Relaxed structures: CuIn2AsSe2

Biaxial strain was applied to CuIn2AsSe2 in the (001) plane. Positive strain is tensile. Indices refer to the conventional cell of the ordered crystal (I-4m2). The atoms and the rest of the lattice relaxed, so that the only stress is the imposed one.

CuIn2AsSe2 (I-4m2), relaxed in PBEsol+SOC (our DFT code):
{"group": "I-4m2", "cell": {"a": 4.187, "c": 17.398}, "sites": [["As", "2c", 0, 0.5, 0.25], ["Cu", "2a", 0, 0, 0], ["In", "4e", 0, 0, 0.3395], ["Se", "4f", 0, 0.5, 0.5687]]}

CuIn2AsSe2 (I-4m2), relaxed in BEEF-vdW (VASP):
{"group": "I-4m2", "cell": {"a": 4.298, "c": 17.876}, "sites": [["As", "2c", 0, 0.5, 0.25], ["Cu", "2a", 0, 0, 0], ["In", "4e", 0, 0, 0.3387], ["Se", "4f", 0, 0.5, 0.5708]]}

CuIn2AsSe2 (I-4m2), relaxed in WC (SIESTA):
{"group": "I-4m2", "cell": {"a": 4.237, "c": 17.433}, "sites": [["As", "2c", 0, 0.5, 0.25], ["Cu", "2a", 0, 0, 0], ["In", "4e", 0, 0, 0.3394], ["Se", "4f", 0, 0.5, 0.5691]]}

CuIn2AsSe2 (I-4m2), -3% biaxial strain in the (001) plane, relaxed in r2SCAN (our DFT code):
{"group": "I-4m2", "cell": {"a": 4.085, "c": 18.171}, "sites": [["As", "2c", 0, 0.5, 0.25], ["Cu", "2a", 0, 0, 0], ["In", "4e", 0, 0, 0.3385], ["Se", "4f", 0, 0.5, 0.5713]]}

CuIn2AsSe2 (I-4m2), -3% biaxial strain in the (001) plane, relaxed in PBEsol (VASP):
{"group": "I-4m2", "cell": {"a": 4.066, "c": 18.072}, "sites": [["As", "2c", 0, 0.5, 0.25], ["Cu", "2a", 0, 0, 0], ["In", "4e", 0, 0, 0.339], ["Se", "4f", 0, 0.5, 0.5699]]}

CuIn2AsSe2 (I-4m2), -3% biaxial strain in the (001) plane, relaxed in PBEsol+SOC (our DFT code):
{"group": "I-4m2", "cell": {"a": 4.062, "c": 18.061}, "sites": [["As", "2c", 0, 0.5, 0.25], ["Cu", "2a", 0, 0, 0], ["In", "4e", 0, 0, 0.339], ["Se", "4f", 0, 0.5, 0.5698]]}

CuIn2AsSe2 (I-4m2), -3% biaxial strain in the (001) plane, relaxed in BEEF-vdW (VASP):
{"group": "I-4m2", "cell": {"a": 4.169, "c": 18.516}, "sites": [["As", "2c", 0, 0.5, 0.25], ["Cu", "2a", 0, 0, 0], ["In", "4e", 0, 0, 0.3383], ["Se", "4f", 0, 0.5, 0.5718]]}

CuIn2AsSe2 (I-4m2), -3% biaxial strain in the (001) plane, relaxed in HSE06 (our DFT code):
{"group": "I-4m2", "cell": {"a": 4.087, "c": 18.241}, "sites": [["As", "2c", 0, 0.5, 0.25], ["Cu", "2a", 0, 0, 0], ["In", "4e", 0, 0, 0.3378], ["Se", "4f", 0, 0.5, 0.5736]]}

CuIn2AsSe2 (I-4m2), -1.5% biaxial strain in the (001) plane, relaxed in r2SCAN (our DFT code):
{"group": "I-4m2", "cell": {"a": 4.148, "c": 17.849}, "sites": [["As", "2c", 0, 0.5, 0.25], ["Cu", "2a", 0, 0, 0], ["In", "4e", 0, 0, 0.3387], ["Se", "4f", 0, 0.5, 0.5709]]}

CuIn2AsSe2 (I-4m2), -1.5% biaxial strain in the (001) plane, relaxed in PBEsol (VASP):
{"group": "I-4m2", "cell": {"a": 4.129, "c": 17.745}, "sites": [["As", "2c", 0, 0.5, 0.25], ["Cu", "2a", 0, 0, 0], ["In", "4e", 0, 0, 0.3392], ["Se", "4f", 0, 0.5, 0.5694]]}

CuIn2AsSe2 (I-4m2), -1.5% biaxial strain in the (001) plane, relaxed in PBEsol+SOC (our DFT code):
{"group": "I-4m2", "cell": {"a": 4.124, "c": 17.734}, "sites": [["As", "2c", 0, 0.5, 0.25], ["Cu", "2a", 0, 0, 0], ["In", "4e", 0, 0, 0.3392], ["Se", "4f", 0, 0.5, 0.5693]]}

CuIn2AsSe2 (I-4m2), -1.5% biaxial strain in the (001) plane, relaxed in BEEF-vdW (VASP):
{"group": "I-4m2", "cell": {"a": 4.233, "c": 18.199}, "sites": [["As", "2c", 0, 0.5, 0.25], ["Cu", "2a", 0, 0, 0], ["In", "4e", 0, 0, 0.3385], ["Se", "4f", 0, 0.5, 0.5713]]}

CuIn2AsSe2 (I-4m2), -1.5% biaxial strain in the (001) plane, relaxed in HSE06 (our DFT code):
{"group": "I-4m2", "cell": {"a": 4.15, "c": 17.928}, "sites": [["As", "2c", 0, 0.5, 0.25], ["Cu", "2a", 0, 0, 0], ["In", "4e", 0, 0, 0.338], ["Se", "4f", 0, 0.5, 0.5732]]}

CuIn2AsSe2 (I-4m2), +1.5% biaxial strain in the (001) plane, relaxed in r2SCAN (our DFT code):
{"group": "I-4m2", "cell": {"a": 4.275, "c": 17.179}, "sites": [["As", "2c", 0, 0.5, 0.25], ["Cu", "2a", 0, 0, 0], ["In", "4e", 0, 0, 0.3391], ["Se", "4f", 0, 0.5, 0.5699]]}

CuIn2AsSe2 (I-4m2), +1.5% biaxial strain in the (001) plane, relaxed in PBEsol (VASP):
{"group": "I-4m2", "cell": {"a": 4.255, "c": 17.059}, "sites": [["As", "2c", 0, 0.5, 0.25], ["Cu", "2a", 0, 0, 0], ["In", "4e", 0, 0, 0.3397], ["Se", "4f", 0, 0.5, 0.5682]]}

CuIn2AsSe2 (I-4m2), +1.5% biaxial strain in the (001) plane, relaxed in PBEsol+SOC (our DFT code):
{"group": "I-4m2", "cell": {"a": 4.25, "c": 17.054}, "sites": [["As", "2c", 0, 0.5, 0.25], ["Cu", "2a", 0, 0, 0], ["In", "4e", 0, 0, 0.3397], ["Se", "4f", 0, 0.5, 0.5682]]}

CuIn2AsSe2 (I-4m2), +1.5% biaxial strain in the (001) plane, relaxed in BEEF-vdW (VASP):
{"group": "I-4m2", "cell": {"a": 4.362, "c": 17.542}, "sites": [["As", "2c", 0, 0.5, 0.25], ["Cu", "2a", 0, 0, 0], ["In", "4e", 0, 0, 0.3389], ["Se", "4f", 0, 0.5, 0.5703]]}

CuIn2AsSe2 (I-4m2), +1.5% biaxial strain in the (001) plane, relaxed in HSE06 (our DFT code):
{"group": "I-4m2", "cell": {"a": 4.276, "c": 17.304}, "sites": [["As", "2c", 0, 0.5, 0.25], ["Cu", "2a", 0, 0, 0], ["In", "4e", 0, 0, 0.3383], ["Se", "4f", 0, 0.5, 0.5724]]}

CuIn2AsSe2 (I-4m2), +3% biaxial strain in the (001) plane, relaxed in r2SCAN (our DFT code):
{"group": "I-4m2", "cell": {"a": 4.338, "c": 16.835}, "sites": [["As", "2c", 0, 0.5, 0.25], ["Cu", "2a", 0, 0, 0], ["In", "4e", 0, 0, 0.3394], ["Se", "4f", 0, 0.5, 0.5693]]}

CuIn2AsSe2 (I-4m2), +3% biaxial strain in the (001) plane, relaxed in PBEsol (VASP):
{"group": "I-4m2", "cell": {"a": 4.318, "c": 16.707}, "sites": [["As", "2c", 0, 0.5, 0.25], ["Cu", "2a", 0, 0, 0], ["In", "4e", 0, 0, 0.3399], ["Se", "4f", 0, 0.5, 0.5676]]}

CuIn2AsSe2 (I-4m2), +3% biaxial strain in the (001) plane, relaxed in PBEsol+SOC (our DFT code):
{"group": "I-4m2", "cell": {"a": 4.313, "c": 16.702}, "sites": [["As", "2c", 0, 0.5, 0.25], ["Cu", "2a", 0, 0, 0], ["In", "4e", 0, 0, 0.3399], ["Se", "4f", 0, 0.5, 0.5675]]}

CuIn2AsSe2 (I-4m2), +3% biaxial strain in the (001) plane, relaxed in BEEF-vdW (VASP):
{"group": "I-4m2", "cell": {"a": 4.427, "c": 17.201}, "sites": [["As", "2c", 0, 0.5, 0.25], ["Cu", "2a", 0, 0, 0], ["In", "4e", 0, 0, 0.3391], ["Se", "4f", 0, 0.5, 0.5697]]}

CuIn2AsSe2 (I-4m2), +3% biaxial strain in the (001) plane, relaxed in HSE06 (our DFT code):
{"group": "I-4m2", "cell": {"a": 4.339, "c": 16.972}, "sites": [["As", "2c", 0, 0.5, 0.25], ["Cu", "2a", 0, 0, 0], ["In", "4e", 0, 0, 0.3385], ["Se", "4f", 0, 0.5, 0.5719]]}

CuIn2AsSe2 (I-4m2), +3% biaxial strain in the (001) plane, relaxed in WC (SIESTA):
{"group": "I-4m2", "cell": {"a": 4.364, "c": 16.693}, "sites": [["As", "2c", 0, 0.5, 0.25], ["Cu", "2a", 0, 0, 0], ["In", "4e", 0, 0, 0.3399], ["Se", "4f", 0, 0.5, 0.5676]]}

CuIn2AsSe2 (I-4m2), +3% biaxial strain in the (001) plane, other dimensions held, relaxed in r2SCAN (our DFT code):
{"group": "I-4m2", "cell": {"a": 4.338, "c": 17.52}, "sites": [["As", "2c", 0, 0.5, 0.25], ["Cu", "2a", 0, 0, 0], ["In", "4e", 0, 0, 0.3388], ["Se", "4f", 0, 0.5, 0.5707]]}

CuIn2AsSe2 (I-4m2), +3% biaxial strain in the (001) plane, other dimensions held, relaxed in PBEsol (VASP):
{"group": "I-4m2", "cell": {"a": 4.318, "c": 17.408}, "sites": [["As", "2c", 0, 0.5, 0.25], ["Cu", "2a", 0, 0, 0], ["In", "4e", 0, 0, 0.3394], ["Se", "4f", 0, 0.5, 0.5689]]}

CuIn2AsSe2 (I-4m2), +3% biaxial strain in the (001) plane, other dimensions held, relaxed in PBEsol+SOC (our DFT code):
{"group": "I-4m2", "cell": {"a": 4.313, "c": 17.398}, "sites": [["As", "2c", 0, 0.5, 0.25], ["Cu", "2a", 0, 0, 0], ["In", "4e", 0, 0, 0.3394], ["Se", "4f", 0, 0.5, 0.5688]]}

CuIn2AsSe2 (I-4m2), +3% biaxial strain in the (001) plane, other dimensions held, relaxed in BEEF-vdW (VASP):
{"group": "I-4m2", "cell": {"a": 4.427, "c": 17.876}, "sites": [["As", "2c", 0, 0.5, 0.25], ["Cu", "2a", 0, 0, 0], ["In", "4e", 0, 0, 0.3385], ["Se", "4f", 0, 0.5, 0.5711]]}

CuIn2AsSe2 (I-4m2), +3% biaxial strain in the (001) plane, other dimensions held, relaxed in HSE06 (our DFT code):
{"group": "I-4m2", "cell": {"a": 4.339, "c": 17.612}, "sites": [["As", "2c", 0, 0.5, 0.25], ["Cu", "2a", 0, 0, 0], ["In", "4e", 0, 0, 0.3378], ["Se", "4f", 0, 0.5, 0.5736]]}
